Monoclinic YTaO4 from first principles

The starting structure is that of AlTaO4 (C2/m), with Al replaced by Y.

Method
VASP relaxed the cell in PBE, with PBE PAW potentials (O, Y_sv, Ta_pv), a 520 eV cutoff, Gaussian smearing of 0.02 eV. That geometry also served for the hybrid PBE0@PBE (GPAW) and r2SCAN (VASP). A copy was also relaxed with the machine-learned potential MACE-MPA-0+D3(BJ).

Computing times, on virtual CPUs of a shared server
Method | k-points | One run
PBE (VASP) | 7×7×4 | not given
r2SCAN (VASP) | 7×7×4 | not given
PBE0@PBE (GPAW) | 4×4×2 | 6.4 min on 8 CPUs
MACE-MPA-0+D3(BJ) | n/a | under 1 s on 1 CPU
One run is the wall time to compute the 12-atom cell from scratch, at fixed geometry with those k-points, plus any analysis of its bands, orbitals and charges, which differs between methods.

Structure
Monoclinic, C2/m (No. 12), with a = 13.576 Å, b = 3.995 Å, c = 7.171 Å, β = 106.6°
O 4i (0.6218, 0, 0.189), 4i (0.0497, 0, 0.871), 4i (0.1319, 0, 0.470), 4i (0.2407, 0, 0.143)
Y 4i (0.1938, 0, 0.783)
Ta 4i (0.0984, 0, 0.201)

Y has 6 O at 2.16 to 2.47 Å; Ta has 6 O at 1.85 to 2.27 Å.

Properties
Band gap (eV): PBE gives 3.76, PBE0@PBE gives 6.31, r2SCAN gives 4.23
Formation energy (eV/atom): PBE gives −3.232, MACE-MPA-0+D3(BJ) gives −3.383
Volume per atom (Å³): PBE gives 15.54, MACE-MPA-0+D3(BJ) gives 15.46
Bulk modulus (GPa): MACE-MPA-0+D3(BJ) gives 148
Harmonic-mean electron mass (m_e): PBE gives 1.087

In PBE the gap is indirect; the valence edge is mainly O p; the conduction edge is mainly Ta d.

Experiment
A sample of this composition has been made, with a cell that fits P2/c (Lepple et al., 2020).

Stability
At 0 K, MACE-MPA-0+D3(BJ) finds no imaginary vibration at the zone centre. In PBE another structure, of space group P2/c, lies 53 meV/atom lower.